Cubic Mo6AlGa from first principles

Mo6AlGa was modelled from Mo6AlSi (Pm-3) by replacing Si by Ga.

PBE: plane-wave DFT (Quantum ESPRESSO), gave the structure
PET-MAD-S 1.6: machine-learned potential, relaxed for itself
LDA: plane-wave DFT (GPAW), relaxed for itself

Computing times, on virtual CPUs of a shared server
Method | k-points | One run
PBE (Quantum ESPRESSO) | 8×8×8 | 95 s on 8 CPUs
LDA (GPAW) | 8×8×8 | not given
SCAN (VASP) | 8×8×8 | not given
PET-MAD-S 1.6 | n/a | under 1 s on 1 CPU
One run is the wall time to compute the 8-atom cell from scratch, at fixed geometry with those k-points, plus any analysis of its bands, orbitals and charges, which differs between methods.

The density of states is a broadened average over interpolated bands, and can be 20% or more from the value at the Fermi level itself.

The crystal is cubic, Pm-3 (No. 200), with a = 4.964 Å. Its sites are Al 1b (1/2, 1/2, 1/2); Ga 1a (0, 0, 0); Mo 6g (0, 0.250, 1/2).

Method | Formation energy (eV/atom) | Volume per atom (Å³) | Bulk modulus (GPa) | Density of states at E_F (states/eV per atom)
PBE | −0.200 | 15.29 | n/a | 0.47
PET-MAD-S 1.6 | −0.219 | 15.15 | 183 | n/a
LDA | −0.235 | 14.54 | n/a | 0.42

It has no band gap in PBE, and the states at the Fermi level are mainly Mo d.

At 0 K, PET-MAD-S 1.6 finds no imaginary vibration in a supercell of 64 atoms.